Relaxed structures: C4H10N12O8

Hydrostatic pressure was applied to C4H10N12O8. The atoms and the lattice relaxed at each pressure.

C4H10N12O8 (C2/c), relaxed in r2SCAN+D3(BJ):
{"group": "C2/c", "cell": {"a": 26.525, "b": 4.638, "c": 10.869, "beta": 92.0}, "sites": [["C", "8f", 0.0027, 0.1747, 0.8188], ["C", "8f", 0.1087, 0.3287, 0.6018], ["H", "8f", 0.0141, 0.0192, 0.1442], ["H", "8f", 0.0418, 0.1875, 0.8526], ["H", "8f", 0.1873, 0.4433, 0.645], ["H", "8f", 0.2286, 0.0307, 0.3815], ["H", "8f", 0.249, 0.157, 0.7722], ["N", "8f", 0.0692, 0.4576, 0.6566], ["N", "8f", 0.0848, 0.3337, 0.2351], ["N", "8f", 0.1007, 0.1164, 0.5215], ["N", "8f", 0.1327, 0.3285, 0.2332], ["N", "8f", 0.1422, 0.0049, 0.4728], ["N", "8f", 0.1482, 0.4694, 0.6535], ["O", "8f", 0.0199, 0.4289, 0.6258], ["O", "8f", 0.1355, 0.1968, 0.9007], ["O", "8f", 0.1852, 0.1012, 0.5007], ["O", "8f", 0.2468, 0.473, 0.6835]]}

C4H10N12O8 (C2/c), relaxed in rVV10:
{"group": "C2/c", "cell": {"a": 26.633, "b": 4.676, "c": 10.836, "beta": 92.85}, "sites": [["C", "8f", 0.0038, 0.1557, 0.8193], ["C", "8f", 0.1078, 0.3249, 0.5988], ["H", "8f", 0.0125, 0.0376, 0.1423], ["H", "8f", 0.0434, 0.1689, 0.8517], ["H", "8f", 0.1866, 0.4512, 0.6425], ["H", "8f", 0.2289, 0.0203, 0.3822], ["H", "8f", 0.2493, 0.173, 0.7728], ["N", "8f", 0.0678, 0.4478, 0.6539], ["N", "8f", 0.0829, 0.3387, 0.2329], ["N", "8f", 0.1004, 0.1102, 0.5183], ["N", "8f", 0.1311, 0.3259, 0.2308], ["N", "8f", 0.1424, 0.0019, 0.4697], ["N", "8f", 0.1472, 0.4726, 0.6504], ["O", "8f", 0.0179, 0.4115, 0.6223], ["O", "8f", 0.1359, 0.2028, 0.8968], ["O", "8f", 0.1858, 0.1029, 0.4985], ["O", "8f", 0.2464, 0.4866, 0.6833]]}

C4H10N12O8 (C2/c), relaxed in r2SCAN+D4:
{"group": "C2/c", "cell": {"a": 26.546, "b": 4.641, "c": 10.884, "beta": 91.95}, "sites": [["C", "8f", 0.0027, 0.1759, 0.8187], ["C", "8f", 0.1086, 0.3291, 0.6016], ["H", "8f", 0.0141, 0.018, 0.1444], ["H", "8f", 0.0417, 0.1888, 0.8525], ["H", "8f", 0.1872, 0.4431, 0.6446], ["H", "8f", 0.2285, 0.0303, 0.3812], ["H", "8f", 0.2491, 0.1576, 0.7723], ["N", "8f", 0.0692, 0.458, 0.6564], ["N", "8f", 0.0849, 0.3337, 0.2348], ["N", "8f", 0.1006, 0.1172, 0.5214], ["N", "8f", 0.1327, 0.3288, 0.2328], ["N", "8f", 0.142, 0.0058, 0.4725], ["N", "8f", 0.1482, 0.4693, 0.6531], ["O", "8f", 0.02, 0.4297, 0.6259], ["O", "8f", 0.1353, 0.1958, 0.9005], ["O", "8f", 0.185, 0.1021, 0.5], ["O", "8f", 0.2468, 0.4737, 0.6836]]}

C4H10N12O8 (C2/c), at 1.5 GPa, relaxed in r2SCAN+D3(BJ):
{"group": "C2/c", "cell": {"a": 26.048, "b": 4.469, "c": 10.645, "beta": 93.38}, "sites": [["C", "8f", 0.004, 0.1805, 0.8201], ["C", "8f", 0.1087, 0.3384, 0.6016], ["H", "8f", 0.012, 0.0203, 0.1402], ["H", "8f", 0.0442, 0.1973, 0.853], ["H", "8f", 0.1893, 0.4602, 0.6451], ["H", "8f", 0.2272, 0.0055, 0.3855], ["H", "8f", 0.2482, 0.1947, 0.7746], ["N", "8f", 0.069, 0.4729, 0.6564], ["N", "8f", 0.0855, 0.3118, 0.2372], ["N", "8f", 0.1002, 0.1177, 0.5195], ["N", "8f", 0.1343, 0.3074, 0.2359], ["N", "8f", 0.1423, 0.0023, 0.9739], ["N", "8f", 0.1494, 0.4827, 0.6551], ["O", "8f", 0.0187, 0.4445, 0.6241], ["O", "8f", 0.1354, 0.2144, 0.9013], ["O", "8f", 0.1863, 0.0947, 0.505], ["O", "8f", 0.2484, 0.4985, 0.181]]}

C4H10N12O8 (C2/c), at 1.5 GPa, relaxed in rVV10:
{"group": "C2/c", "cell": {"a": 26.21, "b": 4.545, "c": 10.578, "beta": 93.94}, "sites": [["C", "8f", 0.005, 0.1467, 0.8207], ["C", "8f", 0.1081, 0.3277, 0.5998], ["H", "8f", 0.0105, 0.0518, 0.1379], ["H", "8f", 0.0456, 0.1634, 0.8523], ["H", "8f", 0.1881, 0.4675, 0.6449], ["H", "8f", 0.2289, 0.0002, 0.8874], ["H", "8f", 0.2486, 0.2056, 0.775], ["N", "8f", 0.0673, 0.4505, 0.6544], ["N", "8f", 0.0824, 0.3297, 0.2361], ["N", "8f", 0.1012, 0.1051, 0.5177], ["N", "8f", 0.1313, 0.3123, 0.2352], ["N", "8f", 0.1443, 0.0061, 0.9726], ["N", "8f", 0.1479, 0.4823, 0.6536], ["O", "8f", 0.0167, 0.4101, 0.6201], ["O", "8f", 0.1384, 0.2194, 0.8987], ["O", "8f", 0.1883, 0.0987, 0.5053], ["O", "8f", 0.2472, 0.4885, 0.1813]]}

C4H10N12O8 (C2/c), at 1.5 GPa, relaxed in r2SCAN+D4:
{"group": "C2/c", "cell": {"a": 26.071, "b": 4.471, "c": 10.658, "beta": 93.28}, "sites": [["C", "8f", 0.004, 0.1804, 0.32], ["C", "8f", 0.1087, 0.3381, 0.1014], ["H", "8f", 0.0121, 0.0205, 0.6404], ["H", "8f", 0.0441, 0.1971, 0.3529], ["H", "8f", 0.1892, 0.4594, 0.1448], ["H", "8f", 0.2272, 0.007, 0.8852], ["H", "8f", 0.2483, 0.1927, 0.2744], ["N", "8f", 0.069, 0.4724, 0.1563], ["N", "8f", 0.0855, 0.3127, 0.737], ["N", "8f", 0.1001, 0.1177, 0.0194], ["N", "8f", 0.1343, 0.3083, 0.7356], ["N", "8f", 0.1422, 0.0018, 0.4736], ["N", "8f", 0.1494, 0.4822, 0.1547], ["O", "8f", 0.0187, 0.444, 0.1241], ["O", "8f", 0.1353, 0.2136, 0.401], ["O", "8f", 0.1862, 0.0954, 0.0044], ["O", "8f", 0.2482, 0.4999, 0.1811]]}

C4H10N12O8 (C2/c), at 3 GPa, relaxed in r2SCAN+D3(BJ):
{"group": "C2/c", "cell": {"a": 25.666, "b": 4.365, "c": 10.514, "beta": 94.5}, "sites": [["C", "8f", 0.0049, 0.181, 0.3208], ["C", "8f", 0.1089, 0.3431, 0.1026], ["H", "8f", 0.0105, 0.0238, 0.6374], ["H", "8f", 0.0461, 0.2005, 0.3532], ["H", "8f", 0.1909, 0.4725, 0.1461], ["H", "8f", 0.2263, 0.014, 0.3888], ["H", "8f", 0.2477, 0.2254, 0.2778], ["N", "8f", 0.0688, 0.4806, 0.1572], ["N", "8f", 0.086, 0.3, 0.7396], ["N", "8f", 0.1001, 0.1169, 0.0194], ["N", "8f", 0.1355, 0.2952, 0.7391], ["N", "8f", 0.1428, 0.0064, 0.4759], ["N", "8f", 0.1504, 0.4902, 0.1576], ["O", "8f", 0.0177, 0.4517, 0.1235], ["O", "8f", 0.1359, 0.2255, 0.403], ["O", "8f", 0.1876, 0.0929, 0.0089], ["O", "8f", 0.2497, 0.4751, 0.6791]]}

C4H10N12O8 (C2/c), at 3 GPa, relaxed in rVV10:
{"group": "C2/c", "cell": {"a": 25.827, "b": 4.426, "c": 10.505, "beta": 95.06}, "sites": [["C", "8f", 0.0059, 0.1546, 0.8211], ["C", "8f", 0.1083, 0.3354, 0.6011], ["H", "8f", 0.0089, 0.0486, 0.1356], ["H", "8f", 0.0473, 0.175, 0.852], ["H", "8f", 0.19, 0.4776, 0.6455], ["H", "8f", 0.2275, 0.0175, 0.8901], ["H", "8f", 0.248, 0.2331, 0.778], ["N", "8f", 0.0674, 0.4638, 0.6556], ["N", "8f", 0.0837, 0.313, 0.2387], ["N", "8f", 0.1007, 0.1076, 0.5181], ["N", "8f", 0.1334, 0.2984, 0.2383], ["N", "8f", 0.1441, 0.0092, 0.9749], ["N", "8f", 0.1493, 0.4902, 0.6563], ["O", "8f", 0.0159, 0.4253, 0.6204], ["O", "8f", 0.1378, 0.2301, 0.9012], ["O", "8f", 0.1891, 0.0966, 0.5087], ["O", "8f", 0.2489, 0.4684, 0.1793]]}

C4H10N12O8 (C2/c), at 3 GPa, relaxed in r2SCAN+D4:
{"group": "C2/c", "cell": {"a": 25.693, "b": 4.368, "c": 10.519, "beta": 94.38}, "sites": [["C", "8f", 0.0049, 0.1809, 0.8208], ["C", "8f", 0.1089, 0.3429, 0.6024], ["H", "8f", 0.0105, 0.0239, 0.1375], ["H", "8f", 0.0459, 0.2004, 0.8531], ["H", "8f", 0.1908, 0.4715, 0.6458], ["H", "8f", 0.2264, 0.0121, 0.8884], ["H", "8f", 0.2478, 0.2227, 0.7773], ["N", "8f", 0.0689, 0.4801, 0.657], ["N", "8f", 0.086, 0.3007, 0.2393], ["N", "8f", 0.1001, 0.1169, 0.5192], ["N", "8f", 0.1354, 0.296, 0.2386], ["N", "8f", 0.1427, 0.0061, 0.9755], ["N", "8f", 0.1504, 0.4897, 0.6572], ["O", "8f", 0.0178, 0.4512, 0.6234], ["O", "8f", 0.1358, 0.2248, 0.9026], ["O", "8f", 0.1875, 0.0932, 0.5083], ["O", "8f", 0.2495, 0.4772, 0.1792]]}

C4H10N12O8 (C2/c), at 6 GPa, relaxed in r2SCAN+D3(BJ):
{"group": "C2/c", "cell": {"a": 24.94, "b": 4.219, "c": 10.401, "beta": 97.18}, "sites": [["C", "8f", 0.0066, 0.1844, 0.8217], ["C", "8f", 0.1097, 0.3508, 0.6076], ["H", "8f", 0.0078, 0.0262, 0.1343], ["H", "8f", 0.0494, 0.209, 0.8542], ["H", "8f", 0.1945, 0.4931, 0.6509], ["H", "8f", 0.2249, 0.0502, 0.896], ["H", "8f", 0.2469, 0.2987, 0.796], ["N", "8f", 0.0691, 0.4927, 0.6606], ["N", "8f", 0.0877, 0.2827, 0.2457], ["N", "8f", 0.1002, 0.1163, 0.523], ["N", "8f", 0.1388, 0.2785, 0.2477], ["N", "8f", 0.1441, 0.0078, 0.9825], ["N", "8f", 0.1531, 0.4998, 0.6662], ["O", "8f", 0.0161, 0.4644, 0.6237], ["O", "8f", 0.137, 0.2403, 0.9109], ["O", "8f", 0.1904, 0.1019, 0.5159], ["O", "8f", 0.2469, 0.0792, 0.8253]]}

C4H10N12O8 (C2/c), at 6 GPa, relaxed in rVV10:
{"group": "C2/c", "cell": {"a": 25.142, "b": 4.251, "c": 10.461, "beta": 97.44}, "sites": [["C", "8f", 0.0074, 0.1713, 0.8215], ["C", "8f", 0.1091, 0.3478, 0.6053], ["H", "8f", 0.0062, 0.0395, 0.1332], ["H", "8f", 0.0503, 0.1983, 0.8522], ["H", "8f", 0.1937, 0.4942, 0.6487], ["H", "8f", 0.2252, 0.0509, 0.8956], ["H", "8f", 0.2472, 0.2965, 0.7925], ["N", "8f", 0.0682, 0.4858, 0.6586], ["N", "8f", 0.0866, 0.2866, 0.2439], ["N", "8f", 0.1, 0.1121, 0.521], ["N", "8f", 0.1378, 0.2783, 0.2456], ["N", "8f", 0.1442, 0.0103, 0.9804], ["N", "8f", 0.1523, 0.4998, 0.1637], ["O", "8f", 0.0148, 0.4524, 0.6216], ["O", "8f", 0.1372, 0.2446, 0.908], ["O", "8f", 0.1909, 0.1015, 0.5142], ["O", "8f", 0.2474, 0.0777, 0.8246]]}

C4H10N12O8 (C2/c), at 6 GPa, relaxed in r2SCAN+D4:
{"group": "C2/c", "cell": {"a": 24.956, "b": 4.225, "c": 10.396, "beta": 97.09}, "sites": [["C", "8f", 0.0065, 0.1836, 0.8218], ["C", "8f", 0.1097, 0.3505, 0.6076], ["H", "8f", 0.0079, 0.0267, 0.1343], ["H", "8f", 0.0492, 0.2079, 0.8544], ["H", "8f", 0.1944, 0.493, 0.6506], ["H", "8f", 0.2249, 0.0502, 0.8958], ["H", "8f", 0.247, 0.2979, 0.7957], ["N", "8f", 0.0691, 0.4919, 0.6606], ["N", "8f", 0.0877, 0.2837, 0.2456], ["N", "8f", 0.1002, 0.1164, 0.523], ["N", "8f", 0.1387, 0.2793, 0.2474], ["N", "8f", 0.144, 0.0077, 0.9823], ["N", "8f", 0.1531, 0.4994, 0.666], ["O", "8f", 0.0162, 0.4633, 0.6237], ["O", "8f", 0.1369, 0.2394, 0.9105], ["O", "8f", 0.1903, 0.1013, 0.5157], ["O", "8f", 0.247, 0.0791, 0.8252]]}
